Relaxed structures: Rb2CoF4

A uniaxial stress strained Rb2CoF4 along [110]. Positive strain is tensile. The atoms and the rest of the lattice relaxed, so that the only stress is the imposed one.

Rb2CoF4 (I4/mmm), spin-polarized, relaxed in r2SCAN (VASP):
{"group": "I4/mmm", "cell": {"a": 4.13, "c": 13.623}, "sites": [["Co", "2a", 0, 0, 0], ["F", "4c", 0, 0.5, 0], ["F", "4e", 0, 0, 0.1472], ["Rb", "4e", 0, 0, 0.3545]]}

Rb2CoF4 (I4/mmm), spin-polarized, relaxed in PBEsol (VASP):
{"group": "I4/mmm", "cell": {"a": 4.088, "c": 13.661}, "sites": [["Co", "2a", 0, 0, 0], ["F", "4c", 0, 0.5, 0], ["F", "4e", 0, 0, 0.1481], ["Rb", "4e", 0, 0, 0.3542]]}

Rb2CoF4 (I4/mmm), -2% uniaxial strain along [110], spin-polarized, relaxed in r2SCAN (VASP):
{"group": "Fmmm", "cell": {"a": 5.724, "b": 5.875, "c": 13.687}, "sites": [["Co", "4a", 0, 0, 0], ["F", "8e", 0.25, 0.25, 0], ["F", "8i", 0, 0, 0.1471], ["Rb", "8i", 0, 0, 0.354]]}

Rb2CoF4 (I4/mmm), -2% uniaxial strain along [110], spin-polarized, relaxed in PBEsol (VASP):
{"group": "Fmmm", "cell": {"a": 5.665, "b": 5.812, "c": 13.738}, "sites": [["Co", "4a", 0, 0, 0], ["F", "8e", 0.25, 0.25, 0], ["F", "8i", 0, 0, 0.1481], ["Rb", "8i", 0, 0, 0.3536]]}

Rb2CoF4 (I4/mmm), -1% uniaxial strain along [110], spin-polarized, relaxed in r2SCAN (VASP):
{"group": "Fmmm", "cell": {"a": 5.782, "b": 5.857, "c": 13.655}, "sites": [["Co", "4a", 0, 0, 0], ["F", "8e", 0.25, 0.25, 0], ["F", "8i", 0, 0, 0.1471], ["Rb", "8i", 0, 0, 0.3543]]}

Rb2CoF4 (I4/mmm), -1% uniaxial strain along [110], spin-polarized, relaxed in PBEsol (VASP):
{"group": "Fmmm", "cell": {"a": 5.723, "b": 5.796, "c": 13.7}, "sites": [["Co", "4a", 0, 0, 0], ["F", "8e", 0.25, 0.25, 0], ["F", "8i", 0, 0, 0.1481], ["Rb", "8i", 0, 0, 0.3539]]}

Rb2CoF4 (I4/mmm), +1% uniaxial strain along [110], spin-polarized, relaxed in r2SCAN (VASP):
{"group": "Fmmm", "cell": {"a": 5.824, "b": 5.899, "c": 13.592}, "sites": [["Co", "4a", 0, 0, 0], ["F", "8e", 0.25, 0.25, 0], ["F", "8i", 0, 0, 0.1472], ["Rb", "8i", 0, 0, 0.3548]]}

Rb2CoF4 (I4/mmm), +1% uniaxial strain along [110], spin-polarized, relaxed in PBEsol (VASP):
{"group": "Fmmm", "cell": {"a": 5.767, "b": 5.839, "c": 13.622}, "sites": [["Co", "4a", 0, 0, 0], ["F", "8e", 0.25, 0.25, 0], ["F", "8i", 0, 0, 0.148], ["Rb", "8i", 0, 0, 0.3545]]}

Rb2CoF4 (I4/mmm), +2% uniaxial strain along [110], spin-polarized, relaxed in r2SCAN (VASP):
{"group": "Fmmm", "cell": {"a": 5.809, "b": 5.957, "c": 13.561}, "sites": [["Co", "4a", 0, 0, 0], ["F", "8e", 0.25, 0.25, 0], ["F", "8i", 0, 0, 0.1472], ["Rb", "8i", 0, 0, 0.355]]}

Rb2CoF4 (I4/mmm), +2% uniaxial strain along [110], spin-polarized, relaxed in PBEsol (VASP):
{"group": "Fmmm", "cell": {"a": 5.755, "b": 5.896, "c": 13.582}, "sites": [["Co", "4a", 0, 0, 0], ["F", "8e", 0.25, 0.25, 0], ["F", "8i", 0, 0, 0.148], ["Rb", "8i", 0, 0, 0.3548]]}

Rb2CoF4 (I4/mmm), +2% uniaxial strain along [110], other dimensions held, spin-polarized, relaxed in r2SCAN (VASP):
{"group": "Fmmm", "cell": {"a": 5.84, "b": 5.957, "c": 13.622}, "sites": [["Co", "4a", 0, 0, 0], ["F", "8e", 0.25, 0.25, 0], ["F", "8i", 0, 0, 0.1466], ["Rb", "8i", 0, 0, 0.3554]]}

Rb2CoF4 (I4/mmm), +2% uniaxial strain along [110], other dimensions held, spin-polarized, relaxed in PBEsol (VASP):
{"group": "Fmmm", "cell": {"a": 5.781, "b": 5.896, "c": 13.661}, "sites": [["Co", "4a", 0, 0, 0], ["F", "8e", 0.25, 0.25, 0], ["F", "8i", 0, 0, 0.1473], ["Rb", "8i", 0, 0, 0.3552]]}
